Relaxed structures: SnZnO2

In SnZnO2, every Zn atom was replaced by Mg, Cu or Cd. Each began in the structure of SnZnO2, and the atoms and the lattice relaxed within its symmetry.

SnMgO2 (P4mm), unstable to distortion according to a learned potential, relaxed in PBE+D3(BJ) (VASP):
{"group": "P4mm", "cell": {"a": 3.865, "c": 4.577}, "sites": [["Mg", "1a", 0, 0, 0.1445], ["O", "2c", 0, 0.5, 0.0314], ["Sn", "1b", 0.5, 0.5, 0.7926]]}

SnCdO2 (P4mm), unstable to distortion according to a learned potential, relaxed in PBE+D3(BJ) (VASP):
{"group": "P4mm", "cell": {"a": 3.968, "c": 4.326}, "sites": [["Cd", "1a", 0, 0, 0.238], ["O", "2c", 0, 0.5, 0.9963], ["Sn", "1b", 0.5, 0.5, 0.7693]]}

SnCdO2 (P4mm), held on the lattice of SnZnO2, relaxed in PBE+D3(BJ) (VASP):
{"group": "P4mm", "cell": {"a": 3.888, "c": 4.437}, "sites": [["Cd", "1a", 0, 0, 0.2455], ["O", "2c", 0, 0.5, 0.9931], ["Sn", "1b", 0.5, 0.5, 0.7684]]}
